Relaxed structures: CsCu2I3

Biaxial strain was applied to CsCu2I3 in the (010) plane. Positive strain is tensile. The atoms and the rest of the lattice relaxed, so that the only stress is the imposed one.

CsCu2I3 (Cmcm), relaxed in r2SCAN (VASP):
{"group": "Cmcm", "cell": {"a": 11.425, "b": 13.911, "c": 5.516}, "sites": [["Cs", "4c", 0, 0.3104, 0.75], ["Cu", "8e", 0.1568, 0, 0], ["I", "4c", 0, 0.1076, 0.25], ["I", "8g", 0.2218, 0.3771, 0.25]]}

CsCu2I3 (Cmcm), +0.75% biaxial strain in the (010) plane, relaxed in r2SCAN (VASP):
{"group": "Cmcm", "cell": {"a": 11.51, "b": 13.756, "c": 5.553}, "sites": [["Cs", "4c", 0, 0.3128, 0.75], ["Cu", "8e", 0.1561, 0, 0], ["I", "4c", 0, 0.1081, 0.25], ["I", "8g", 0.2229, 0.3766, 0.25]]}

CsCu2I3 (Cmcm), +0.75% biaxial strain in the (010) plane, relaxed in PBEsol (VASP):
{"group": "Cmcm", "cell": {"a": 11.433, "b": 13.463, "c": 5.397}, "sites": [["Cs", "4c", 0, 0.3132, 0.75], ["Cu", "8e", 0.1566, 0, 0], ["I", "4c", 0, 0.1088, 0.25], ["I", "8g", 0.2238, 0.3728, 0.25]]}

CsCu2I3 (Cmcm), +1.5% biaxial strain in the (010) plane, relaxed in r2SCAN (VASP):
{"group": "Cmcm", "cell": {"a": 11.596, "b": 13.634, "c": 5.594}, "sites": [["Cs", "4c", 0, 0.3144, 0.75], ["Cu", "8e", 0.1552, 0, 0], ["I", "4c", 0, 0.1085, 0.25], ["I", "8g", 0.2241, 0.3764, 0.25]]}

CsCu2I3 (Cmcm), +1.5% biaxial strain in the (010) plane, relaxed in PBEsol (VASP):
{"group": "Cmcm", "cell": {"a": 11.518, "b": 13.315, "c": 5.437}, "sites": [["Cs", "4c", 0, 0.315, 0.75], ["Cu", "8e", 0.1558, 0, 0], ["I", "4c", 0, 0.1094, 0.25], ["I", "8g", 0.2248, 0.3724, 0.25]]}

CsCu2I3 (Cmcm), +2.25% biaxial strain in the (010) plane, relaxed in r2SCAN (VASP):
{"group": "Cmcm", "cell": {"a": 11.682, "b": 13.51, "c": 5.635}, "sites": [["Cs", "4c", 0, 0.3155, 0.75], ["Cu", "8e", 0.1546, 0, 0], ["I", "4c", 0, 0.1088, 0.25], ["I", "8g", 0.2252, 0.3762, 0.25]]}

CsCu2I3 (Cmcm), +2.25% biaxial strain in the (010) plane, relaxed in PBEsol (VASP):
{"group": "Cmcm", "cell": {"a": 11.603, "b": 13.177, "c": 5.477}, "sites": [["Cs", "4c", 0, 0.3162, 0.75], ["Cu", "8e", 0.1551, 0, 0], ["I", "4c", 0, 0.1098, 0.25], ["I", "8g", 0.2258, 0.3721, 0.25]]}

CsCu2I3 (Cmcm), +2.25% biaxial strain in the (010) plane, other dimensions held, relaxed in r2SCAN (VASP):
{"group": "Cmcm", "cell": {"a": 11.682, "b": 13.92, "c": 5.635}, "sites": [["Cs", "4c", 0, 0.3097, 0.75], ["Cu", "8e", 0.1543, 0, 0], ["I", "4c", 0, 0.1061, 0.25], ["I", "8g", 0.2262, 0.3787, 0.25]]}

CsCu2I3 (Cmcm), +2.25% biaxial strain in the (010) plane, other dimensions held, relaxed in PBEsol (VASP):
{"group": "Cmcm", "cell": {"a": 11.603, "b": 13.629, "c": 5.477}, "sites": [["Cs", "4c", 0, 0.309, 0.75], ["Cu", "8e", 0.1554, 0, 0], ["I", "4c", 0, 0.1063, 0.25], ["I", "8g", 0.2268, 0.375, 0.25]]}
